Relaxed structures: TiPtSe3Te

In TiPtSe3Te, a fraction x of the Ti atoms was replaced by Hf. Every composition used one cell of 12 atoms with 2 of these sites, and the atoms and the lattice relaxed.

TiPtSe3Te (Cm), relaxed in r2SCAN+D3(BJ):
{"group": "Cm", "cell": {"a": 13.951, "b": 3.646, "c": 6.144, "beta": 116.09}, "sites": [["Pt", "2a", 0.0031, 0, 0.0312], ["Se", "2a", 0.1273, 0.5, 0.3001], ["Se", "2a", 0.3623, 0.5, 0.2054], ["Se", "2a", 0.3999, 0, 0.7429], ["Te", "2a", 0.1203, 0, 0.7868], ["Ti", "2a", 0.487, 0, 0.4336]]}

TiPtSe3Te (started in Cm), relaxed in rVV10 (doubtful: it relaxed to a cell whose proportions differ from the given one's by over 8%):
12
Lattice="-6.9502 -1.8595 -0.2896 3.9379 -1.8484 5.7838 -3.006 3.7064 5.4966" pbc="T T T"
Pt -0.051 0 0.177
Se -2.576 0.001 1.052
Se -3.657 -1.853 3.999
Se -3.654 1.854 4.001
Te -0.656 -0.001 4.392
Pt -3.061 -0.001 5.673
Se -5.585 0 6.547
Se -2.108 -1.857 7.251
Se -2.105 1.85 7.253
Ti -4.497 -1.854 7.856
Ti -4.494 1.853 7.857
Te -3.665 -0.002 9.888

HfTiPt2Se6Te2 (P1), relaxed in rVV10 (doubtful: it relaxed to a cell whose proportions differ from the given one's by over 8%):
12
Lattice="-7.0353 -1.8761 -0.3327 4.0187 -1.8705 5.8932 -3.0138 3.747 5.5623" pbc="T T T"
Pt -0.037 -0.002 0.175
Se -2.592 -0.072 1.032
Se -3.657 -1.872 4.075
Se -3.732 1.874 4.103
Te -0.629 -0.037 4.477
Pt -3.054 0.002 5.735
Se -5.619 0.073 6.589
Se -2.044 -1.874 7.275
Se -2.122 1.871 7.312
Hf -4.537 -1.872 7.961
Ti -4.508 1.873 7.967
Te -3.651 0.039 10.035

HfPtSe3Te (P1), relaxed in r2SCAN+D3(BJ):
12
Lattice="-7.1258 -1.8722 -0.4002 4.1268 -1.8702 5.9174 -2.9979 3.7425 5.5178" pbc="T T T"
Pt -0.025 0 0.164
Se -2.568 0 0.974
Se -3.682 -1.871 4.115
Se -3.681 1.872 4.115
Te -0.635 0 4.478
Pt -3.024 0 5.681
Se -5.566 0 6.492
Se -2.07 -1.872 7.166
Se -2.069 1.871 7.166
Hf -4.514 -1.871 7.931
Hf -4.513 1.871 7.931
Te -3.634 0 9.996

HfPtSe3Te (P1), relaxed in rVV10 (doubtful: it relaxed to a cell whose proportions differ from the given one's by over 8%):
12
Lattice="-7.1013 -1.8963 -0.3664 4.0804 -1.8946 5.9939 -3.0201 3.791 5.628" pbc="T T T"
Pt -0.027 0 0.173
Se -2.621 0 1.009
Se -3.726 -1.895 4.182
Se -3.726 1.896 4.182
Te -0.614 0 4.553
Pt -3.047 0 5.801
Se -5.641 0.001 6.637
Se -2.059 -1.896 7.333
Se -2.059 1.895 7.334
Hf -4.546 -1.895 8.074
Hf -4.545 1.896 8.074
Te -3.635 0 10.18
